Relaxed structures: HfSn2PtS8

In HfSn2PtS8, every Pt atom was replaced by Ti, Zr or Nb. Each began in the structure of HfSn2PtS8, and the atoms and the lattice relaxed within its symmetry.

HfSn2PtS8 (C2/m), relaxed in rMS-RPBEl (VASP):
{"group": "C2/m", "cell": {"a": 12.618, "b": 7.497, "c": 7.181, "beta": 123.82}, "sites": [["Hf", "2b", 0, 0.5, 0], ["Pt", "2d", 0, 0.5, 0.5], ["S", "4i", 0.2277, 0.5, 0.723], ["S", "4i", 0.2428, 0.5, 0.2397], ["S", "8j", 0.0042, 0.2681, 0.2701], ["Sn", "4f", 0.25, 0.25, 0.5]]}

HfSn2TiS8 (C2/m), relaxed in r2SCAN (VASP):
{"group": "C2/m", "cell": {"a": 12.482, "b": 7.337, "c": 7.14, "beta": 123.54}, "sites": [["Hf", "2b", 0, 0.5, 0], ["S", "4i", 0.2398, 0.5, 0.7373], ["S", "4i", 0.248, 0.5, 0.2484], ["S", "8j", 0.0006, 0.2634, 0.7424], ["Sn", "4f", 0.25, 0.25, 0.5], ["Ti", "2d", 0, 0.5, 0.5]]}

HfSn2TiS8 (C2/m), relaxed in rMS-RPBEl (VASP):
{"group": "C2/m", "cell": {"a": 12.634, "b": 7.44, "c": 7.217, "beta": 123.45}, "sites": [["Hf", "2b", 0, 0.5, 0], ["S", "4i", 0.238, 0.5, 0.7326], ["S", "4i", 0.2462, 0.5, 0.2497], ["S", "8j", 0.001, 0.2668, 0.259], ["Sn", "4f", 0.25, 0.25, 0.5], ["Ti", "2d", 0, 0.5, 0.5]]}

HfSn2ZrS8 (C2/m), relaxed in PBEsol (VASP):
{"group": "C2/m", "cell": {"a": 12.66, "b": 7.292, "c": 7.234, "beta": 124.49}, "sites": [["Hf", "2b", 0, 0.5, 0], ["S", "4i", 0.2467, 0.5, 0.2439], ["S", "4i", 0.2494, 0.5, 0.7523], ["S", "8j", 0.0014, 0.2561, 0.2492], ["Sn", "4e", 0.25, 0.25, 0], ["Zr", "2d", 0, 0.5, 0.5]]}

HfSn2ZrS8 (C2/m), relaxed in rMS-RPBEl (VASP):
{"group": "C2/m", "cell": {"a": 12.965, "b": 7.439, "c": 7.415, "beta": 124.4}, "sites": [["Hf", "2b", 0, 0.5, 0], ["S", "4i", 0.2434, 0.5, 0.2336], ["S", "4i", 0.2463, 0.5, 0.7566], ["S", "8j", 0.0034, 0.2617, 0.756], ["Sn", "4e", 0.25, 0.25, 0], ["Zr", "2d", 0, 0.5, 0.5]]}

HfSn2NbS8 (C2/m), relaxed in PBEsol (VASP):
{"group": "C2/m", "cell": {"a": 12.601, "b": 7.329, "c": 7.07, "beta": 123.71}, "sites": [["Hf", "2b", 0, 0.5, 0], ["Nb", "2d", 0, 0.5, 0.5], ["S", "4i", 0.2354, 0.5, 0.7415], ["S", "4i", 0.2429, 0.5, 0.2344], ["S", "8j", 0.0001, 0.2593, 0.7435], ["Sn", "4f", 0.25, 0.25, 0.5]]}

HfSn2NbS8 (C2/m), relaxed in rMS-RPBEl (VASP):
{"group": "C2/m", "cell": {"a": 12.835, "b": 7.532, "c": 7.24, "beta": 123.66}, "sites": [["Hf", "2b", 0, 0.5, 0], ["Nb", "2d", 0, 0.5, 0.5], ["S", "4i", 0.233, 0.5, 0.7312], ["S", "4i", 0.2403, 0.5, 0.2407], ["S", "8j", 0.003, 0.2664, 0.2596], ["Sn", "4f", 0.25, 0.25, 0.5]]}
